Relaxed structures: Sb2S3

One point defect at a time was put into Sb2S3: S-on-Sb antisite (3-fold site); Sb vacancy (5-fold site); S vacancy (2-fold site). The perfect cell has 30 atoms. Its lattice was held, and the atoms relaxed.

A neutral S-on-Sb antisite (3-fold site) in Sb2S3 (C2/m), 30-atom cell, spin-polarized, relaxed in PBE+D3(BJ) (VASP):
30
Lattice="0.8841 0 -8.9583 7.007 -5.6943 0.0002 -7.007 -5.6943 -0.0002" pbc="T T T"
S -1.157 -9.546 -8.869
S -1.14 -5.694 -8.898
S -1.157 -1.842 -8.869
Sb -3.044 -5.694 -7.298
Sb 4.039 -7.643 -7.193
Sb 7.445 -5.694 -7.209
Sb 4.039 -3.746 -7.193
Sb 0.492 -7.608 -7.082
Sb 0.492 -3.781 -7.082
S 5.295 -5.694 -5.871
S -1.714 -7.61 -5.833
S -1.714 -3.778 -5.833
S 1.435 -9.499 -5.74
S 1.439 -5.694 -5.725
S 1.435 -1.89 -5.74
S -4.104 -5.694 -3.278
S -0.635 -9.773 -3.089
S 2.552 -7.648 -3.104
S 2.552 -3.74 -3.104
S -0.635 -1.616 -3.089
S -0.512 -5.694 -3.026
S 7.181 -5.694 -2.132
Sb -3.114 -7.502 -1.84
Sb -3.114 -3.886 -1.84
Sb 0.501 -7.589 -1.683
Sb 3.892 -5.694 -1.712
Sb 0.501 -3.799 -1.683
S 1.897 -5.694 -0.156
S 2.065 -9.541 -0.102
S 2.065 -1.848 -0.102

A neutral Sb vacancy (5-fold site) in Sb2S3 (C2/m), 30-atom cell, spin-polarized, relaxed in PBE+D3(BJ) (VASP):
29
Lattice="0.8841 0 -8.9583 7.007 -5.6943 0.0002 -7.007 -5.6943 -0.0002" pbc="T T T"
S -1.171 -9.467 -8.78
S -1.171 -1.922 -8.78
S -1.194 -5.694 -8.735
S 2.636 -5.694 -8.615
Sb 0.217 -7.683 -7.197
Sb 3.86 -7.525 -7.25
Sb 3.86 -3.864 -7.25
Sb 0.217 -3.706 -7.197
Sb 7.373 -5.694 -7.134
Sb -2.988 -5.694 -7.038
S 1.33 -9.516 -5.786
S 5.205 -5.694 -5.838
S 1.33 -1.872 -5.786
S -1.811 -7.57 -5.73
S -1.811 -3.818 -5.73
S 1.212 -5.694 -5.481
S 0.016 -5.694 -3.81
S -0.488 -9.441 -3.148
S 2.886 -7.571 -3.15
S -4.401 -5.694 -3.078
S 2.886 -3.817 -3.15
S -0.488 -1.948 -3.148
Sb 0.762 -7.602 -1.975
Sb 0.762 -3.786 -1.975
Sb -3.069 -7.705 -1.807
Sb -6.586 -5.694 -1.818
Sb -3.069 -3.684 -1.807
S 1.992 -9.394 -0.201
S 1.992 -1.995 -0.201

A neutral S vacancy (2-fold site) in Sb2S3 (C2/m), 30-atom cell, relaxed in PBE+D3(BJ) (VASP):
29
Lattice="0.8841 0 -8.9583 7.007 -5.6943 0.0002 -7.007 -5.6943 -0.0002" pbc="T T T"
S -1.145 -9.483 -8.893
S -1.117 -5.694 -8.871
S -1.145 -1.906 -8.893
Sb 4.025 -7.622 -7.22
Sb -2.996 -5.694 -7.222
Sb 4.025 -3.766 -7.22
Sb 0.485 -7.46 -7.089
Sb 7.478 -5.694 -7.102
Sb 0.485 -3.928 -7.089
S -1.69 -7.581 -5.852
S -1.69 -3.807 -5.852
S 1.479 -9.445 -5.816
S 5.295 -5.694 -5.84
S 1.479 -1.944 -5.816
S -0.491 -5.694 -3.26
S -0.636 -9.505 -3.178
S -0.636 -1.884 -3.178
S 2.584 -7.596 -3.102
S -4.438 -5.694 -3.126
S 2.584 -3.792 -3.102
Sb -3.15 -7.602 -1.764
Sb 0.398 -7.586 -1.831
Sb -6.623 -5.694 -1.846
Sb -3.15 -3.787 -1.764
Sb 0.398 -3.803 -1.831
Sb 3.888 -5.694 -1.678
S 2.041 -9.485 -0.058
S 1.976 -5.694 -0.051
S 2.041 -1.904 -0.058
